Relaxed structures: ScTaC2

One point defect at a time was put into ScTaC2: C vacancy (next to 4 Sc and 2 Ta); Sc vacancy; Ta vacancy. The perfect cell has 32 atoms. Its lattice was held, and the atoms relaxed.

ScTaC2 (Pmmn), relaxed in PBEsol (VASP):
{"group": "Pmmn", "origin": 2, "cell": {"a": 3.178, "b": 4.492, "c": 6.419}, "sites": [["C", "2a", 0.25, 0.25, 0.3812], ["C", "2a", 0.25, 0.25, 0.8581], ["Sc", "2b", 0.25, 0.75, 0.876], ["Ta", "2b", 0.25, 0.75, 0.3733]]}

A neutral C vacancy (next to 4 Sc and 2 Ta) in ScTaC2 (Pmmn), 32-atom cell, relaxed in r2SCAN (VASP):
{"group": "Fmm2", "cell": {"a": 9.053, "b": 12.811, "c": 12.957}, "sites": [["C", "4a", 0, 0, 0.0681], ["C", "4a", 0, 0, 0.5668], ["C", "4a", 0, 0, 0.8043], ["C", "8c", 0, 0.2487, 0.3025], ["C", "8c", 0, 0.2493, 0.067], ["C", "16e", 0.2473, 0.1244, 0.1844], ["C", "16e", 0.2484, 0.1249, 0.4461], ["Sc", "8b", 0.25, 0.25, 0.3125], ["Sc", "8c", 0, 0.1247, 0.9358], ["Sc", "8c", 0, 0.1281, 0.4413], ["Sc", "8d", 0.2474, 0, 0.8144], ["Ta", "8b", 0.25, 0.25, 0.0603], ["Ta", "8c", 0, 0.1231, 0.6892], ["Ta", "8c", 0, 0.1333, 0.1815], ["Ta", "8d", 0.2481, 0, 0.0628]]}

A neutral C vacancy (next to 4 Sc and 2 Ta) in ScTaC2 (Pmmn), 32-atom cell, relaxed in PBEsol (VASP):
{"group": "Fmm2", "cell": {"a": 8.983, "b": 12.714, "c": 12.838}, "sites": [["C", "4a", 0, 0, 0.0674], ["C", "4a", 0, 0, 0.5661], ["C", "4a", 0, 0, 0.8053], ["C", "8c", 0, 0.2486, 0.3036], ["C", "8c", 0, 0.2494, 0.0664], ["C", "16e", 0.2476, 0.1245, 0.185], ["C", "16e", 0.2485, 0.1247, 0.4451], ["Sc", "8b", 0.25, 0.25, 0.3127], ["Sc", "8c", 0, 0.1247, 0.9359], ["Sc", "8c", 0, 0.1281, 0.441], ["Sc", "8d", 0.2472, 0, 0.8143], ["Ta", "8b", 0.25, 0.25, 0.061], ["Ta", "8c", 0, 0.1234, 0.6888], ["Ta", "8c", 0, 0.1324, 0.1816], ["Ta", "8d", 0.2487, 0, 0.0629]]}

A neutral Sc vacancy in ScTaC2 (Pmmn), 32-atom cell, relaxed in r2SCAN (VASP):
{"group": "Fmm2", "cell": {"a": 9.053, "b": 12.811, "c": 12.957}, "sites": [["C", "8b", 0.25, 0.25, 0.0529], ["C", "8b", 0.25, 0.25, 0.3158], ["C", "8c", 0, 0.1246, 0.6969], ["C", "8c", 0, 0.1254, 0.4346], ["C", "8c", 0, 0.1268, 0.9306], ["C", "8c", 0, 0.1277, 0.2039], ["C", "8d", 0.246, 0, 0.5509], ["C", "8d", 0.2498, 0, 0.8158], ["Sc", "4a", 0, 0, 0.5619], ["Sc", "8c", 0, 0.2471, 0.0633], ["Sc", "16e", 0.2472, 0.1236, 0.1855], ["Ta", "4a", 0, 0, 0.3113], ["Ta", "4a", 0, 0, 0.8101], ["Ta", "8c", 0, 0.2493, 0.3118], ["Ta", "16e", 0.2473, 0.1234, 0.9397]]}

A neutral Sc vacancy in ScTaC2 (Pmmn), 32-atom cell, relaxed in PBEsol (VASP):
{"group": "Fmm2", "cell": {"a": 8.983, "b": 12.714, "c": 12.838}, "sites": [["C", "8b", 0.25, 0.25, 0.054], ["C", "8b", 0.25, 0.25, 0.3154], ["C", "8c", 0, 0.1248, 0.6959], ["C", "8c", 0, 0.1254, 0.4352], ["C", "8c", 0, 0.1263, 0.9317], ["C", "8c", 0, 0.1274, 0.2024], ["C", "8d", 0.2467, 0, 0.5522], ["C", "8d", 0.2499, 0, 0.8151], ["Sc", "4a", 0, 0, 0.5622], ["Sc", "8c", 0, 0.2471, 0.0632], ["Sc", "16e", 0.2474, 0.1237, 0.1855], ["Ta", "4a", 0, 0, 0.3118], ["Ta", "4a", 0, 0, 0.8108], ["Ta", "8c", 0, 0.2496, 0.312], ["Ta", "16e", 0.2479, 0.1236, 0.9391]]}

A neutral Ta vacancy in ScTaC2 (Pmmn), 32-atom cell, relaxed in r2SCAN (VASP):
{"group": "Fmm2", "cell": {"a": 9.053, "b": 12.811, "c": 12.957}, "sites": [["C", "8b", 0.25, 0.25, 0.0579], ["C", "8b", 0.25, 0.25, 0.3226], ["C", "8c", 0, 0.1244, 0.4409], ["C", "8c", 0, 0.1245, 0.6788], ["C", "8c", 0, 0.1316, 0.9396], ["C", "8c", 0, 0.1351, 0.1845], ["C", "8d", 0.2372, 0, 0.5552], ["C", "8d", 0.2494, 0, 0.8212], ["Sc", "4a", 0, 0, 0.3091], ["Sc", "4a", 0, 0, 0.8153], ["Sc", "8c", 0, 0.2497, 0.3125], ["Sc", "16e", 0.2481, 0.1239, 0.1863], ["Ta", "4a", 0, 0, 0.5619], ["Ta", "8c", 0, 0.247, 0.0644], ["Ta", "16e", 0.2475, 0.1238, 0.9375]]}

A neutral Ta vacancy in ScTaC2 (Pmmn), 32-atom cell, relaxed in PBEsol (VASP):
{"group": "Fmm2", "cell": {"a": 8.983, "b": 12.714, "c": 12.838}, "sites": [["C", "8b", 0.25, 0.25, 0.0586], ["C", "8b", 0.25, 0.25, 0.3213], ["C", "8c", 0, 0.1245, 0.4404], ["C", "8c", 0, 0.1245, 0.6798], ["C", "8c", 0, 0.1307, 0.9394], ["C", "8c", 0, 0.1335, 0.1847], ["C", "8d", 0.2392, 0, 0.5562], ["C", "8d", 0.2496, 0, 0.82], ["Sc", "4a", 0, 0, 0.3095], ["Sc", "4a", 0, 0, 0.8153], ["Sc", "8c", 0, 0.2497, 0.3124], ["Sc", "16e", 0.2484, 0.1241, 0.1865], ["Ta", "4a", 0, 0, 0.5619], ["Ta", "8c", 0, 0.2477, 0.0636], ["Ta", "16e", 0.2478, 0.124, 0.9377]]}
